Relaxed structures: AlTaO4

In AlTaO4, one Al atom in 4 was replaced by Si or Zn. All runs used one cell of 24 atoms, in which the atoms and the lattice relaxed.

Si substituting for Al in AlTaO4 (Cmmm), 1 in 4, spin-polarized, relaxed in r2SCAN (VASP):
{"group": "Immm", "cell": {"a": 6.377, "b": 6.495, "c": 11.767}, "sites": [["Al", "2b", 0, 0.5, 0.5], ["Al", "4j", 0, 0.5, 0.2504], ["O", "4g", 0, 0.2241, 0], ["O", "4h", 0, 0.2028, 0.5], ["O", "8l", 0, 0.206, 0.2516], ["O", "8m", 0.186, 0.5, 0.117], ["O", "8m", 0.1926, 0.5, 0.3747], ["Si", "2d", 0, 0.5, 0], ["Ta", "4i", 0, 0, 0.1198], ["Ta", "4i", 0, 0, 0.373]]}

Si substituting for Al in AlTaO4 (Cmmm), 1 in 4, spin-polarized, relaxed in PBEsol (VASP):
{"group": "Immm", "cell": {"a": 6.381, "b": 6.51, "c": 11.743}, "sites": [["Al", "2b", 0, 0.5, 0.5], ["Al", "4j", 0, 0.5, 0.2502], ["O", "4g", 0, 0.2215, 0], ["O", "4h", 0, 0.2028, 0.5], ["O", "8l", 0, 0.2063, 0.2515], ["O", "8m", 0.1863, 0.5, 0.1167], ["O", "8m", 0.193, 0.5, 0.3745], ["Si", "2d", 0, 0.5, 0], ["Ta", "4i", 0, 0, 0.121], ["Ta", "4i", 0, 0, 0.3731]]}

Zn substituting for Al in AlTaO4 (Cmmm), 1 in 4, relaxed in r2SCAN (VASP):
{"group": "Immm", "cell": {"a": 6.409, "b": 6.571, "c": 12.072}, "sites": [["Al", "2b", 0, 0.5, 0.5], ["Al", "4j", 0, 0.5, 0.254], ["O", "4g", 0, 0.193, 0], ["O", "4h", 0, 0.1992, 0.5], ["O", "8l", 0, 0.2014, 0.2496], ["O", "8m", 0.1904, 0.5, 0.377], ["O", "8m", 0.1969, 0.5, 0.1381], ["Ta", "4i", 0, 0, 0.1241], ["Ta", "4i", 0, 0, 0.3742], ["Zn", "2d", 0, 0.5, 0]]}

Zn substituting for Al in AlTaO4 (Cmmm), 1 in 4, relaxed in PBEsol (VASP):
{"group": "Immm", "cell": {"a": 6.414, "b": 6.591, "c": 12.035}, "sites": [["Al", "2b", 0, 0.5, 0.5], ["Al", "4j", 0, 0.5, 0.2539], ["O", "4g", 0, 0.193, 0], ["O", "4h", 0, 0.1988, 0.5], ["O", "8l", 0, 0.2009, 0.2495], ["O", "8m", 0.1907, 0.5, 0.377], ["O", "8m", 0.197, 0.5, 0.1377], ["Ta", "4i", 0, 0, 0.1241], ["Ta", "4i", 0, 0, 0.3743], ["Zn", "2d", 0, 0.5, 0]]}
